Computed properties of V4MoN5 (R-3m)

V4MoN5 was built from Ti4MoN5 (R-3m; itself made from TiN by substitution) by replacing Ti by V.

VASP relaxed the cell in PBE, with PBE PAW potentials (N, V_sv, Mo_sv), a 520 eV cutoff, Gaussian smearing of 0.1 eV. A copy was also relaxed with the machine-learned potential MACE-MPA-0.

Computing times, on virtual CPUs of a shared server
Method | k-points | One run
PBE (VASP) | 11×11×11 | 2.8 min on 4 CPUs
r2SCAN (VASP) | 11×11×11 | 5.2 min on 8 CPUs
MACE-MPA-0 | n/a | under 1 s on 1 CPU
One run is the wall time to compute the 10-atom cell from scratch, at fixed geometry with those k-points, plus any analysis of its bands, orbitals and charges, which differs between methods.

A machine-learned potential finds that this structure, once disturbed, distorts and gains at least 46 meV per atom. In a related crystal, the density of states at E_F still moved on a denser k-mesh. The density of states is a broadened average over interpolated bands, and can be 20% or more from the value at the Fermi level itself.

The crystal is trigonal, R-3m (No. 166, hexagonal axes), with a = 2.926 Å, c = 36.601 Å. Its sites are N 6c (0, 0, 0.2957), 6c (0, 0, 0.1019), 3b (0, 0, 1/2); V 6c (0, 0, 0.4051), 6c (0, 0, 0.2004); Mo 3a (0, 0, 0).

At 0 K, MACE-MPA-0 finds it unstable, with imaginary vibration at the zone centre (down to 91i cm⁻¹).

Formation energy (eV/atom): PBE gives −0.816, MACE-MPA-0 gives −0.865
Volume per atom (Å³): PBE gives 9.04, MACE-MPA-0 gives 8.91
Bulk modulus (GPa): MACE-MPA-0 gives 271
Density of states at E_F (states/eV per atom): PBE gives 0.85

It has no band gap in PBE, and the states at the Fermi level are mainly V d. The tight-binding model GFN1-xTB disagrees on the bulk modulus, giving 181 GPa.